Relaxed structures: Hf4TiN5

Films of Hf4TiN5 with (110) faces were cut to different thicknesses. Each has the bulk's composition, and bare surfaces. Indices refer to the conventional cell of the ordered crystal (I4/mmm). On the cubic axes of the simpler crystal in which Ti and Hf aren't told apart, (110) is of the type {100}. The in-plane lattice was held at the bulk's, and all atoms relaxed.

The (110) surface of Hf4TiN5 (I4/mmm), 4.5 Å film, relaxed in PBEsol:
20
Lattice="4.4557 0 0 -2.2278 11.1419 0 0 0 15.2279" pbc="T T F"
N 2.228 0 6.437
N 0 2.178 6.495
N 2.228 4.447 6.477
N 0 6.695 6.477
N 2.228 8.964 6.495
Hf 2.228 2.147 6.558
Hf 0 4.431 6.552
Hf 2.228 6.711 6.552
Hf 0 8.995 6.558
Ti 0 0 6.679
Ti 2.228 0 8.549
Hf 0 2.147 8.67
N 2.228 2.178 8.733
Hf 2.228 4.431 8.676
Hf 0 6.711 8.676
N 0 8.964 8.733
Hf 2.228 8.995 8.67
N 0 0 8.791
N 0 4.447 8.751
N 2.228 6.695 8.751

The (110) surface of Hf4TiN5 (I4/mmm), 6.7 Å film, relaxed in PBEsol:
30
Lattice="4.4557 0 0 -2.2278 11.1419 0 0 0 17.4558" pbc="T T F"
N 0 2.172 6.42
N 2.228 4.442 6.38
N 0 6.7 6.38
N 2.228 8.969 6.42
N 2.228 0 6.485
Hf 2.228 2.152 6.618
Hf 0 4.442 6.606
Hf 2.228 6.699 6.606
Hf 0 8.99 6.618
Ti 0 0 6.742
N 0 0 8.728
Ti 2.228 0 8.728
Hf 0 2.178 8.728
N 2.228 2.185 8.728
N 0 4.421 8.728
Hf 2.228 4.466 8.728
Hf 0 6.676 8.728
N 2.228 6.721 8.728
N 0 8.956 8.728
Hf 2.228 8.964 8.728
Ti 0 0 10.714
Hf 2.228 2.152 10.837
Hf 0 4.442 10.849
Hf 2.228 6.699 10.849
Hf 0 8.99 10.837
N 2.228 0 10.971
N 0 2.172 11.036
N 2.228 8.969 11.036
N 2.228 4.442 11.076
N 0 6.7 11.076

The (110) surface of Hf4TiN5 (I4/mmm), 8.9 Å film, relaxed in PBEsol:
40
Lattice="4.4557 0 0 -2.2278 11.1419 0 0 0 19.6836" pbc="T T F"
N 2.228 4.44 6.428
N 0 6.702 6.428
N 0 2.176 6.46
N 2.228 8.965 6.46
N 2.228 0 6.551
Hf 2.228 2.14 6.602
Hf 0 4.428 6.583
Hf 2.228 6.714 6.583
Hf 0 9.002 6.602
Ti 0 0 6.747
N 2.228 2.183 8.681
N 0 4.417 8.673
N 2.228 6.725 8.673
N 0 8.959 8.681
N 0 0 8.765
Ti 2.228 0 8.812
Hf 0 2.16 8.759
Hf 2.228 4.469 8.768
Hf 0 6.673 8.768
Hf 2.228 8.982 8.759
Ti 0 0 10.871
N 2.228 0 10.919
Hf 2.228 2.16 10.924
Hf 0 4.469 10.915
Hf 2.228 6.673 10.915
Hf 0 8.982 10.924
N 0 2.183 11.003
N 2.228 4.417 11.011
N 0 6.725 11.011
N 2.228 8.959 11.003
Ti 2.228 0 12.937
N 0 0 13.132
Hf 0 2.14 13.081
Hf 2.228 4.428 13.101
Hf 0 6.714 13.101
Hf 2.228 9.002 13.081
N 2.228 2.176 13.223
N 0 8.965 13.223
N 0 4.44 13.255
N 2.228 6.702 13.255
